Relaxed structures: Pb3SSeTe

Films of Pb3SSeTe with (11-20) faces were cut to different thicknesses. Each has the bulk's composition, and bare surfaces. The in-plane lattice was held at the bulk's, and all atoms relaxed.

The (11-20) surface of Pb3SSeTe (P3m1), 4.3 Å film, relaxed in PBEsol:
12
Lattice="10.6454 0 0 0 7.5271 0 0 0 15.173" pbc="T T F"
Te 8.918 6.254 6.391
Pb 0.109 3.572 6.641
Pb 3.503 6.363 6.563
Pb 7.026 1.362 6.724
Se 5.23 3.82 6.73
S 1.827 1.21 7.005
S 1.827 4.974 8.168
Se 5.23 0.056 8.443
Pb 7.026 5.126 8.449
Pb 0.109 7.336 8.532
Pb 3.503 2.599 8.61
Te 8.918 2.49 8.782

The (11-20) surface of Pb3SSeTe (P3m1), 6.5 Å film, relaxed in PBEsol:
18
Lattice="10.6454 0 0 0 7.5271 0 0 0 17.346" pbc="T T F"
Te 9.006 6.119 6.368
Pb 6.795 1.434 6.57
Se 5.362 3.657 6.624
Pb 0.137 3.912 6.65
S 1.922 1.044 6.749
Pb 3.346 6.48 6.672
Te 8.902 2.435 8.673
Pb 3.478 2.531 8.673
S 1.862 5.023 8.673
Pb 7.058 5.026 8.673
Pb 0.124 7.463 8.673
Se 5.279 7.502 8.673
S 1.922 1.044 10.597
Se 5.362 3.657 10.722
Pb 0.137 3.912 10.696
Pb 3.346 6.48 10.674
Pb 6.795 1.434 10.776
Te 9.006 6.119 10.978

The (11-20) surface of Pb3SSeTe (P3m1), 8.7 Å film, relaxed in PBEsol:
24
Lattice="10.6454 0 0 0 7.5271 0 0 0 19.519" pbc="T T F"
Te 8.921 6.279 6.293
Pb 6.942 1.293 6.568
Pb 0.262 3.654 6.613
Se 5.166 3.785 6.572
Pb 3.48 6.292 6.676
S 1.852 1.263 6.782
Pb 7.012 5.07 8.343
S 1.807 5 8.416
Pb 0.128 7.433 8.42
Se 5.276 0.056 8.502
Pb 3.507 2.545 8.54
Te 8.875 2.492 8.555
Se 5.276 3.82 11.017
Pb 3.507 6.309 10.979
Te 8.875 6.256 10.964
S 1.807 1.237 11.103
Pb 0.128 3.67 11.099
Pb 7.012 1.307 11.176
S 1.852 5.026 12.737
Pb 3.48 2.528 12.843
Se 5.166 0.022 12.947
Pb 0.262 7.417 12.906
Pb 6.942 5.056 12.951
Te 8.921 2.515 13.226

The (11-20) surface of Pb3SSeTe (P3m1), 10.9 Å film, relaxed in PBEsol:
30
Lattice="10.6454 0 0 0 7.5271 0 0 0 21.692" pbc="T T F"
Te 9.011 6.191 6.337
Pb 6.796 1.387 6.599
Se 5.241 3.635 6.613
Pb 0.191 3.9 6.64
Pb 3.354 6.455 6.71
S 1.936 1.136 6.789
Pb 7.011 5.03 8.474
Te 8.927 2.461 8.579
S 1.856 5.006 8.608
Pb 0.152 7.482 8.579
Se 5.262 7.498 8.63
Pb 3.474 2.534 8.674
S 1.888 1.037 10.846
Pb 6.899 1.382 10.846
Se 5.423 3.722 10.846
Pb 0.127 3.857 10.846
Te 8.911 6.148 10.846
Pb 3.399 6.383 10.846
Pb 3.474 2.534 13.018
Te 8.927 2.461 13.113
S 1.856 5.006 13.084
Pb 0.152 7.482 13.113
Se 5.262 7.498 13.062
Pb 7.011 5.03 13.218
S 1.936 1.136 14.903
Pb 3.354 6.455 14.981
Pb 6.796 1.387 15.093
Se 5.241 3.635 15.079
Pb 0.191 3.9 15.052
Te 9.011 6.191 15.355
